Crystal record: Sn4Se3SC4N4F4 (Pm)

This crystal was modelled from SnSCNF (Pnma) by replacing 75% of the S by Se in an ordered pattern.

How was it computed?
r2SCAN+rVV10: meta-GGA DFT (VASP), gave the structure
HSE06: hybrid DFT (VASP), at the r2SCAN+rVV10 geometry
rev-vdW-DF2: plane-wave DFT (VASP), relaxed for itself

Computing times, on virtual CPUs of a shared Intel Xeon server
Method | k-points | One run
r2SCAN+rVV10 (VASP) | 3×5×2 | 5.1 min on 8 CPUs
rev-vdW-DF2 (VASP) | 3×5×2 | 3.4 min on 8 CPUs
B3LYP (VASP) | 2×3×1 | 3.1 min on 8 CPUs
HSE06 (VASP) | 2×3×1 | 3.6 min on 8 CPUs
One run is the wall time to compute the 20-atom cell from scratch, at fixed geometry with those k-points, plus any analysis of its bands, orbitals and charges, which differs between methods.

The formation energy's elemental references include diamond-cubic C and the S8 molecule.

Where are the atoms?
The crystal is monoclinic (Pm). Its primitive cell in fractional coordinates:
a, b, c = 7.682, 4.302, 12.184 Å; α, β, γ = 90°, 90.21°, 90°
C 0.9286 0.25 0.392
C 0.0723 0.75 0.6049
C 0.5763 0.75 0.8988
C 0.4289 0.25 0.1068
N 0.8123 0.25 0.455
N 0.1886 0.75 0.5424
N 0.6882 0.75 0.9649
N 0.3155 0.25 0.0419
F 0.9253 0.25 0.0298
F 0.0805 0.75 0.974
F 0.5762 0.75 0.5178
F 0.4156 0.25 0.4675
Se 0.5941 0.25 0.2092
Se 0.4135 0.75 0.7951
Se 0.9035 0.75 0.7039
S 0.0811 0.25 0.3016
Sn 0.6298 0.25 0.5944
Sn 0.3627 0.75 0.3957
Sn 0.8758 0.75 0.1043
Sn 0.1314 0.25 0.9

What does the calculation predict?
Band gap (eV): r2SCAN+rVV10 gives 2.74, HSE06 gives 3.31, rev-vdW-DF2 gives 2.53
Formation energy (eV/atom): r2SCAN+rVV10 gives −0.617, rev-vdW-DF2 gives −0.583
Volume per atom (Å³): r2SCAN+rVV10 gives 20.13, rev-vdW-DF2 gives 20.24
Harmonic-mean electron mass (m_e): r2SCAN+rVV10 gives 1.649, rev-vdW-DF2 gives 0.774

In r2SCAN+rVV10 the gap is indirect; the valence edge is mainly Sn s and Se p; the conduction edge is mainly Sn p and C p.